Relaxed structures: SrPbPI

Sheets with different numbers of (0001) layers were taken from layered SrPbPI, stacked as in the bulk. Each sheet stands free in vacuum, and its atoms and in-plane lattice relaxed.

A sheet of SrPbPI (R3m), 1 layer, relaxed in rev-vdW-DF2 (Quantum ESPRESSO):
4
Lattice="4.2787 0 0 -2.1394 3.7055 0 0 0 18.287" pbc="T T F"
Pb 0 0 6.475
P 0 2.47 7.877
Sr 2.139 1.235 9.722
I 0 0 11.769

A sheet of SrPbPI (R3m), 2 layers, relaxed in rev-vdW-DF2 (Quantum ESPRESSO):
8
Lattice="4.3034 0 0 -2.1517 3.7269 0 0 0 26.4328" pbc="T T F"
Pb 0 0 6.361
P 0 2.485 7.753
Sr 2.152 1.242 9.549
I 0 0 11.626
Pb 0 2.485 14.784
P 2.152 1.242 16.165
Sr 0 0 17.999
I 0 2.485 20.033
